Tetragonal ZnVGe from first principles

ZnVGe was modelled from MgVGe (P4/nmm) by replacing Mg by Zn.

r2SCAN: meta-GGA DFT (our DFT code), gave the structure
HSE06: hybrid DFT (our DFT code), relaxed for itself

Computing times, on virtual CPUs of a shared AMD EPYC server
Method | k-points | One run
r2SCAN (our DFT code) | 11×11×6 | 46 s on 1 CPU
r2SCAN+D3(BJ)-ATM (our DFT code) | 11×11×6 | 28 s on 1 CPU
HSE06 (our DFT code) | 9×9×5 | 49 s on 4 CPUs
One run is the wall time to compute the 6-atom cell from scratch, at fixed geometry with those k-points, plus any analysis of its bands, orbitals and charges, which differs between methods.

The plasma energy is the unscreened one, from the bands' slopes on the Fermi surface, which was sampled on a fine grid of its own, and not on the k-mesh. It is not the plasmon's energy, which is shifted by transitions between bands. Among metals that have been measured, Drude fits to optical data mostly come within 10% of such values for simple and noble metals. They are up to about 40% lower for transition metals and their compounds, and lower still for strongly correlated ones. The mean over directions is a root mean square, and can be far from the value in any one direction: here the values in the basal plane and along c differ by a factor of up to 1.7. The resistivity is only the part that phonons cause in a perfect, ordered crystal, by the Boltzmann equation with harmonic phonons and no thermal expansion. In tests, half of 74 compounds measured 1.1 to 2 times r2SCAN's value, or 1.2 to 2.1 times PBEsol's, in part from their defects. A quarter measured more, carbides often several times as much, and a few about a third less than was computed. The mean over directions is the inverse of the mean conductivity, and is near a polycrystal's value. HSE06 tends to make a metal's bands too wide and its moments too large, so a GGA is often nearer to measurement.

The crystal is tetragonal (P4/nmm). Its primitive cell in POSCAR format:
ZnVGe
1.0
3.757 0 0
0 3.757 0
0 0 6.334
Zn V Ge
2 2 2
Direct
0.5 0 0.3181
0 0.5 0.6819
0 0 0
0.5 0.5 0
0.5 0 0.7134
0 0.5 0.2866

Formation energy (eV/atom): r2SCAN gives −0.167, HSE06 gives −0.204
Volume per atom (Å³): r2SCAN gives 14.90, HSE06 gives 14.92
Resistivity from phonons at 300 K (mean over directions), in μΩ cm: r2SCAN gives 38.5
Drude plasma energy (mean over directions), in eV: r2SCAN gives 3.91

It has no band gap in r2SCAN, and the states at the Fermi level are mainly V d. It has none in HSE06 either. Local-orbital BLYP in the program SIESTA disagrees on the volume per atom, giving 16.12 Å³.

At 0 K, r2SCAN finds no imaginary vibration in a supercell of 192 atoms, though the machine-learned potential SevenNet-l3i5 finds it unstable, with imaginary vibration in a supercell of 48 atoms (down to 59i cm⁻¹).